Relaxed structures: ScCuOS

In ScCuOS, every S atom was replaced by Se or Te. Each began in the structure of ScCuOS, and the atoms and the lattice relaxed within its symmetry.

ScCuOS (R-3m), relaxed in r2SCAN (VASP):
{"group": "R-3m", "cell": {"a": 3.633, "c": 28.688}, "sites": [["Cu", "6c", 0, 0, 0.192], ["O", "6c", 0, 0, 0.3055], ["S", "6c", 0, 0, 0.1076], ["Sc", "6c", 0, 0, 0.3788]]}

ScCuOS (R-3m), relaxed in PBEsol (VASP):
{"group": "R-3m", "cell": {"a": 3.606, "c": 28.395}, "sites": [["Cu", "6c", 0, 0, 0.1923], ["O", "6c", 0, 0, 0.3053], ["S", "6c", 0, 0, 0.1077], ["Sc", "6c", 0, 0, 0.3789]]}

ScCuOSe (R-3m), relaxed in PBEsol (VASP):
{"group": "R-3m", "cell": {"a": 3.685, "c": 29.671}, "sites": [["Cu", "6c", 0, 0, 0.1894], ["O", "6c", 0, 0, 0.3063], ["Sc", "6c", 0, 0, 0.376], ["Se", "6c", 0, 0, 0.1055]]}

ScCuOTe (R-3m), relaxed in PBEsol (VASP):
{"group": "R-3m", "cell": {"a": 3.794, "c": 31.782}, "sites": [["Cu", "6c", 0, 0, 0.1864], ["O", "6c", 0, 0, 0.3075], ["Sc", "6c", 0, 0, 0.3719], ["Te", "6c", 0, 0, 0.1043]]}

ScCuOSe (R-3m), held on the lattice of ScCuOS, relaxed in r2SCAN (VASP):
{"group": "R-3m", "cell": {"a": 3.633, "c": 28.687}, "sites": [["Cu", "6c", 0, 0, 0.1898], ["O", "6c", 0, 0, 0.3058], ["Sc", "6c", 0, 0, 0.377], ["Se", "6c", 0, 0, 0.1053]]}

ScCuOSe (R-3m), held on the lattice of ScCuOS, relaxed in PBEsol (VASP):
{"group": "R-3m", "cell": {"a": 3.606, "c": 28.394}, "sites": [["Cu", "6c", 0, 0, 0.19], ["O", "6c", 0, 0, 0.3055], ["Sc", "6c", 0, 0, 0.377], ["Se", "6c", 0, 0, 0.1051]]}
